Crystal record: ScZrZn2 (Cmcm)

The starting structure is a calculated one from the Open Quantum Materials Database.

How was it computed?
Our DFT code relaxed the cell in r2SCAN, with our DFT code's soft PAW datasets, plane waves to 500 eV, Gaussian smearing of 0.1 eV. That geometry also served for the hybrid HSE06 (our DFT code). A copy was also relaxed with PBEsol (our DFT code) and the machine-learned potential PET-OMAD-S.

Computing times, on virtual CPUs of a shared AMD EPYC server
Method | k-points | One run
r2SCAN (our DFT code) | 7×7×8 | 1.7 min on 1 CPU
r2SCAN (VASP) | 7×7×8 | not given
PBEsol (our DFT code) | 7×7×8 | 54 s on 1 CPU
r2SCAN+D3(BJ)-ATM (our DFT code) | 7×7×8 | 95 s on 1 CPU
HSE06 (our DFT code) | 7×7×8 | 96 s on 8 CPUs
PET-OMAD-S | n/a | under 1 s on 1 CPU
One run is the wall time to compute the 8-atom cell from scratch, at fixed geometry with those k-points, plus any analysis of its bands, orbitals and charges, which differs between methods.

HSE06 tends to make a metal's bands too wide and its moments too large, so a GGA is often nearer to measurement. The density of states is a broadened average over interpolated bands, and can be 20% or more from the value at the Fermi level itself.

What does the calculation predict?
Property | r2SCAN | HSE06 | PBEsol | PET-OMAD-S
Formation energy (eV/atom) | −0.357 | n/a | −0.328 | −0.342
Volume per atom (Å³) | 18.38 | n/a | 17.88 | 17.83
Bulk modulus (GPa) | n/a | n/a | 100 | 93
Density of states at E_F (states/eV per atom) | 0.74 | 0.50 | 0.86 | n/a
Shear modulus (GPa) | n/a | n/a | 44 | 39
Debye temperature from elasticity (K) | n/a | n/a | 338 | 320
Highest phonon at Γ (cm⁻¹) | n/a | n/a | 268 | 252

It has no band gap in r2SCAN, and the states at the Fermi level are mainly Zr d and Sc d. It has none in HSE06 either.

What is known of its stability?
At 0 K, PBEsol finds no imaginary vibration at the zone centre.

Where are the atoms?
The crystal is orthorhombic (Cmcm). Its primitive cell in POSCAR format:
ScZrZn2
1.0
3.3383 -4.6984 0
3.3383 4.6984 0
0 0 4.6883
Sc Zn Zr
2 4 2
Direct
0.8759 0.1241 0.75
0.1241 0.8759 0.25
0.3723 0.1203 0.75
0.6277 0.8797 0.25
0.1203 0.3723 0.25
0.8797 0.6277 0.75
0.3756 0.6244 0.75
0.6244 0.3756 0.25